Cubic Tl2SnF6 from first principles

This crystal was built from Tl2SnCl6 (Fm-3m) by replacing Cl by F.

How was it computed?
Structure relaxed by r2SCAN in the program VASP. Also run on that structure: the hybrid HSE06 (VASP). Relaxed separately: PBEsol (VASP).

Computing times, on virtual CPUs of a shared Intel Xeon server
Method | k-points | One run
r2SCAN (VASP) | 5×5×5 | not given
r2SCAN (GPAW) | 5×5×5 | 5.5 min on 4 CPUs
PBEsol (VASP) | 5×5×5 | not given
HSE06 (VASP) | 3×3×3 | not given
One run is the wall time to compute the 9-atom cell from scratch, at fixed geometry with those k-points, plus any analysis of its bands, orbitals and charges, which differs between methods.

A machine-learned potential finds that this structure, once disturbed, distorts and gains at least 24 meV per atom. Spin-orbit coupling is left out of the properties listed below, though the crystal holds Tl.

Where are the atoms?
The crystal is cubic (Fm-3m). Its primitive cell in extended XYZ format, in Å:
9
Lattice="-3.0595 -3.0595 4.3268 -3.0595 3.0595 4.3268 -6.119 0 0" pbc="T T T"
F -6.119 0 6.672
F -7.777 -1.659 4.327
F -4.46 1.659 4.327
F -6.119 0 1.981
F -7.777 1.659 4.327
F -4.46 -1.659 4.327
Sn 0 0 0
Tl -9.178 0 6.49
Tl -3.059 0 2.163

What does the calculation predict?
Property | Method and value
Band gap (eV) | r2SCAN gives 4.95, HSE06 gives 5.65, PBEsol gives 4.29
Formation energy (eV/atom) | r2SCAN gives −2.431, PBEsol gives −2.204
Volume per atom (Å³) | r2SCAN gives 18.00, PBEsol gives 17.86
Bulk modulus (GPa) | PBEsol gives 21

In r2SCAN the gap is direct; the valence edge is mainly F p and Tl s; the conduction edge is mainly Tl p, F p and Sn s. The machine-learned potential SevenNet-l3i5 disagrees on the volume per atom, giving 19.56 Å³.

What has been measured?
A sample of this composition has been made, with a cell that fits P-3m1 (Chang et al., 2000).

What is known of its stability?
At 0 K, PBEsol finds it unstable, with imaginary vibration at the zone centre (down to 50i cm⁻¹), though local-orbital PBEsol in the program SIESTA finds no imaginary vibration at the zone centre.